Relaxed structures: RhCo8

In RhCo8, a fraction x of the Co atoms was replaced by Ir. Every composition used one cell of 9 atoms with 8 of these sites, and the atoms and the lattice relaxed.

RhIr8 (I4/mmm), relaxed in PBEsol (VASP):
{"group": "I4/mmm", "cell": {"a": 8.119, "c": 3.827}, "sites": [["Ir", "8h", 0.1674, 0.1674, 0.5], ["Ir", "8i", 0, 0.3337, 0], ["Rh", "2a", 0, 0, 0]]}
